Relaxed structures: NaScO2

The amount of Hf in strained NaScO2 was varied, by putting it in place of one Sc atom in cells of 52, 28 and 16 atoms. In each cell the atoms and the lattice normal to the strained plane relaxed.

Hf substituting for Sc in NaScO2 (R-3m), under +4.5% of biaxial strain in the (0001) plane, 7.69% Hf, relaxed in PBEsol (Quantum ESPRESSO):
{"group": "R-3", "cell": {"a": 11.87, "c": 15.93}, "sites": [["Hf", "3a", 0, 0, 0], ["Na", "3b", 0, 0, 0.5], ["Na", "18f", 0.0252, 0.5888, 0.1665], ["Na", "18f", 0.0519, 0.1811, 0.8321], ["O", "6c", 0, 0, 0.2674], ["O", "18f", 0.0254, 0.5895, 0.3994], ["O", "18f", 0.0261, 0.5908, 0.9333], ["O", "18f", 0.0498, 0.1742, 0.0671], ["O", "18f", 0.0514, 0.1805, 0.5995], ["Sc", "18f", 0.0217, 0.5891, 0.6669], ["Sc", "18f", 0.0505, 0.179, 0.3335]]}

Hf substituting for Sc in NaScO2 (R-3m), under +4.5% of biaxial strain in the (0001) plane, 14.3% Hf, relaxed in PBEsol (Quantum ESPRESSO):
{"group": "R-3", "cell": {"a": 8.711, "c": 15.954}, "sites": [["Hf", "3a", 0, 0, 0], ["Na", "3b", 0, 0, 0.5], ["Na", "18f", 0.0474, 0.2408, 0.1675], ["O", "6c", 0, 0, 0.266], ["O", "18f", 0.0462, 0.2313, 0.9328], ["O", "18f", 0.0482, 0.2381, 0.4001], ["Sc", "18f", 0.0441, 0.2337, 0.6665]]}

Hf substituting for Sc in NaScO2 (R-3m), under +4.5% of biaxial strain in the (0001) plane, 25% Hf, relaxed in PBEsol (Quantum ESPRESSO):
{"group": "R-3m", "cell": {"a": 6.585, "c": 16.025}, "sites": [["Hf", "3a", 0, 0, 0], ["Na", "3b", 0, 0, 0.5], ["Na", "9d", 0, 0.5, 0.5], ["O", "6c", 0, 0, 0.2671], ["O", "18h", 0.0089, 0.5044, 0.7345], ["Sc", "9e", 0, 0.5, 0]]}
